Relaxed structures: Ti5WCo4

Hydrostatic pressure was applied to Ti5WCo4. The atoms and the lattice relaxed at each pressure.

Ti5WCo4 (P4/mmm), at 2.5 GPa, relaxed in r2SCAN (VASP):
{"group": "P4/mmm", "cell": {"a": 3.018, "c": 14.663}, "sites": [["Co", "2h", 0.5, 0.5, 0.0959], ["Co", "2h", 0.5, 0.5, 0.2863], ["Ti", "1a", 0, 0, 0], ["Ti", "2g", 0, 0, 0.1936], ["Ti", "2g", 0, 0, 0.3906], ["W", "1d", 0.5, 0.5, 0.5]]}

Ti5WCo4 (P4/mmm), at 2.5 GPa, relaxed in PBEsol (VASP):
{"group": "P4/mmm", "cell": {"a": 2.996, "c": 14.532}, "sites": [["Co", "2h", 0.5, 0.5, 0.0963], ["Co", "2h", 0.5, 0.5, 0.2871], ["Ti", "1a", 0, 0, 0], ["Ti", "2g", 0, 0, 0.1937], ["Ti", "2g", 0, 0, 0.3905], ["W", "1d", 0.5, 0.5, 0.5]]}

Ti5WCo4 (P4/mmm), at 5 GPa, relaxed in r2SCAN (VASP):
{"group": "P4/mmm", "cell": {"a": 3.006, "c": 14.602}, "sites": [["Co", "2h", 0.5, 0.5, 0.096], ["Co", "2h", 0.5, 0.5, 0.2864], ["Ti", "1a", 0, 0, 0], ["Ti", "2g", 0, 0, 0.1936], ["Ti", "2g", 0, 0, 0.3904], ["W", "1d", 0.5, 0.5, 0.5]]}

Ti5WCo4 (P4/mmm), at 5 GPa, relaxed in PBEsol (VASP):
{"group": "P4/mmm", "cell": {"a": 2.984, "c": 14.474}, "sites": [["Co", "2h", 0.5, 0.5, 0.0964], ["Co", "2h", 0.5, 0.5, 0.2872], ["Ti", "1a", 0, 0, 0], ["Ti", "2g", 0, 0, 0.1936], ["Ti", "2g", 0, 0, 0.3904], ["W", "1d", 0.5, 0.5, 0.5]]}

Ti5WCo4 (P4/mmm), at 10 GPa, relaxed in r2SCAN (VASP):
{"group": "P4/mmm", "cell": {"a": 2.984, "c": 14.489}, "sites": [["Co", "2h", 0.5, 0.5, 0.0961], ["Co", "2h", 0.5, 0.5, 0.2866], ["Ti", "1a", 0, 0, 0], ["Ti", "2g", 0, 0, 0.1935], ["Ti", "2g", 0, 0, 0.3901], ["W", "1d", 0.5, 0.5, 0.5]]}

Ti5WCo4 (P4/mmm), at 10 GPa, relaxed in PBEsol (VASP):
{"group": "P4/mmm", "cell": {"a": 2.962, "c": 14.366}, "sites": [["Co", "2h", 0.5, 0.5, 0.0964], ["Co", "2h", 0.5, 0.5, 0.2874], ["Ti", "1a", 0, 0, 0], ["Ti", "2g", 0, 0, 0.1936], ["Ti", "2g", 0, 0, 0.3901], ["W", "1d", 0.5, 0.5, 0.5]]}
